Relaxed structures: Sc3Ge2

One point defect at a time was put into Sc3Ge2: Sc vacancy (13-fold site); Sc interstitial. The perfect cell has 30 atoms. Its lattice was held, and the atoms relaxed.

Sc3Ge2 (R-3), relaxed in r2SCAN:
{"group": "R-3", "cell": {"a": 8.046, "c": 16.789}, "sites": [["Ge", "18f", 0.0117, 0.3924, 0.5789], ["Sc", "3a", 0, 0, 0], ["Sc", "6c", 0, 0, 0.1808], ["Sc", "18f", 0.0011, 0.2582, 0.4129]]}

Sc3Ge2 (R-3), relaxed in PBEsol:
{"group": "R-3", "cell": {"a": 8.004, "c": 16.378}, "sites": [["Ge", "18f", 0.0151, 0.3963, 0.5771], ["Sc", "3a", 0, 0, 0], ["Sc", "6c", 0, 0, 0.1842], ["Sc", "18f", 0.0008, 0.2547, 0.4115]]}

Sc3Ge2 (R-3), relaxed in r2SCAN+rVV10:
{"group": "R-3", "cell": {"a": 8.026, "c": 16.704}, "sites": [["Ge", "18f", 0.012, 0.3931, 0.5787], ["Sc", "3a", 0, 0, 0], ["Sc", "6c", 0, 0, 0.1814], ["Sc", "18f", 0.0011, 0.2572, 0.4126]]}

A neutral Sc vacancy (13-fold site) in Sc3Ge2 (R-3), 30-atom cell, relaxed in r2SCAN:
{"group": "R3", "cell": {"a": 8.046, "c": 33.578}, "sites": [["Ge", "9b", 0.0138, 0.6198, 0.7098], ["Ge", "9b", 0.0395, 0.3342, 0.6251], ["Ge", "9b", 0.0396, 0.6701, 0.2097], ["Ge", "9b", 0.0556, 0.3444, 0.1232], ["Sc", "3a", 0, 0, 0.0894], ["Sc", "3a", 0, 0, 0.4097], ["Sc", "3a", 0, 0, 0.4997], ["Sc", "3a", 0, 0, 0.5898], ["Sc", "3a", 0, 0, 0.9965], ["Sc", "9b", 0.0028, 0.7408, 0.7934], ["Sc", "9b", 0.0037, 0.3714, 0.5425], ["Sc", "9b", 0.055, 0.6678, 0.9591], ["Sc", "9b", 0.0759, 0.406, 0.3728]]}

A neutral Sc vacancy (13-fold site) in Sc3Ge2 (R-3), 30-atom cell, relaxed in PBEsol:
{"group": "R3", "cell": {"a": 8.004, "c": 32.756}, "sites": [["Ge", "9b", 0.0165, 0.6187, 0.7109], ["Ge", "9b", 0.0217, 0.7164, 0.5443], ["Ge", "9b", 0.0488, 0.3376, 0.6238], ["Ge", "9b", 0.0597, 0.3464, 0.1223], ["Sc", "3a", 0, 0, 0.0906], ["Sc", "3a", 0, 0, 0.4078], ["Sc", "3a", 0, 0, 0.4999], ["Sc", "3a", 0, 0, 0.5915], ["Sc", "3a", 0, 0, 0.9955], ["Sc", "9b", 0.0015, 0.7428, 0.7939], ["Sc", "9b", 0.0552, 0.3669, 0.8747], ["Sc", "9b", 0.0684, 0.6674, 0.96], ["Sc", "9b", 0.0788, 0.4103, 0.3724]]}

A neutral Sc vacancy (13-fold site) in Sc3Ge2 (R-3), 30-atom cell, relaxed in r2SCAN+rVV10:
{"group": "R3", "cell": {"a": 8.026, "c": 33.408}, "sites": [["Ge", "9b", 0.0012, 0.3738, 0.7082], ["Ge", "9b", 0.0043, 0.7068, 0.4569], ["Ge", "9b", 0.0113, 0.3897, 0.2102], ["Ge", "9b", 0.0613, 0.7139, 0.6234], ["Sc", "3a", 0, 0, 0.0037], ["Sc", "3a", 0, 0, 0.41], ["Sc", "3a", 0, 0, 0.5003], ["Sc", "3a", 0, 0, 0.5906], ["Sc", "3a", 0, 0, 0.9104], ["Sc", "9b", 0.001, 0.7231, 0.7075], ["Sc", "9b", 0.0031, 0.2595, 0.2938], ["Sc", "9b", 0.039, 0.3383, 0.791], ["Sc", "9b", 0.0753, 0.6694, 0.8732]]}

A neutral Sc interstitial in Sc3Ge2 (R-3), 30-atom cell, relaxed in r2SCAN (doubtful: the result may have an error that comes from the set-up or the analysis):
{"group": "R3", "cell": {"a": 8.046, "c": 33.578}, "sites": [["Ge", "9b", 0.0051, 0.6175, 0.7055], ["Ge", "9b", 0.0116, 0.6474, 0.2054], ["Ge", "9b", 0.0556, 0.3437, 0.6206], ["Ge", "9b", 0.0564, 0.3347, 0.1199], ["Sc", "3a", 0, 0, 0.0795], ["Sc", "3a", 0, 0, 0.1604], ["Sc", "3a", 0, 0, 0.407], ["Sc", "3a", 0, 0, 0.4955], ["Sc", "3a", 0, 0, 0.5866], ["Sc", "3a", 0, 0, 0.9091], ["Sc", "3a", 0, 0, 0.9955], ["Sc", "9b", 0.0025, 0.7362, 0.2894], ["Sc", "9b", 0.0345, 0.3595, 0.8737], ["Sc", "9b", 0.0778, 0.4109, 0.3691], ["Sc", "9b", 0.0784, 0.6673, 0.4545]]}

A neutral Sc interstitial in Sc3Ge2 (R-3), 30-atom cell, relaxed in PBEsol (doubtful: the result may have an error that comes from the set-up or the analysis):
{"group": "R3", "cell": {"a": 8.004, "c": 32.756}, "sites": [["Ge", "9b", 0.0069, 0.6164, 0.706], ["Ge", "9b", 0.0089, 0.6913, 0.5389], ["Ge", "9b", 0.0593, 0.3353, 0.1192], ["Ge", "9b", 0.0594, 0.346, 0.6206], ["Sc", "3a", 0, 0, 0.0798], ["Sc", "3a", 0, 0, 0.163], ["Sc", "3a", 0, 0, 0.4056], ["Sc", "3a", 0, 0, 0.4955], ["Sc", "3a", 0, 0, 0.5881], ["Sc", "3a", 0, 0, 0.9081], ["Sc", "3a", 0, 0, 0.9956], ["Sc", "9b", 0.0024, 0.7396, 0.2894], ["Sc", "9b", 0.0248, 0.3465, 0.8725], ["Sc", "9b", 0.0815, 0.4147, 0.369], ["Sc", "9b", 0.082, 0.6676, 0.4553]]}

A neutral Sc interstitial in Sc3Ge2 (R-3), 30-atom cell, relaxed in r2SCAN+rVV10 (doubtful: the result may have an error that comes from the set-up or the analysis):
{"group": "R3", "cell": {"a": 8.026, "c": 33.408}, "sites": [["Ge", "9b", 0.0015, 0.3904, 0.2136], ["Ge", "9b", 0.0107, 0.3899, 0.7127], ["Ge", "9b", 0.0305, 0.6851, 0.1279], ["Ge", "9b", 0.0549, 0.7164, 0.6278], ["Sc", "3a", 0, 0, 0.0045], ["Sc", "3a", 0, 0, 0.0912], ["Sc", "3a", 0, 0, 0.4132], ["Sc", "3a", 0, 0, 0.5045], ["Sc", "3a", 0, 0, 0.5932], ["Sc", "3a", 0, 0, 0.8393], ["Sc", "3a", 0, 0, 0.9205], ["Sc", "9b", 0.0001, 0.2546, 0.2976], ["Sc", "9b", 0.0007, 0.7461, 0.212], ["Sc", "9b", 0.0087, 0.308, 0.793], ["Sc", "9b", 0.0708, 0.6692, 0.3773]]}
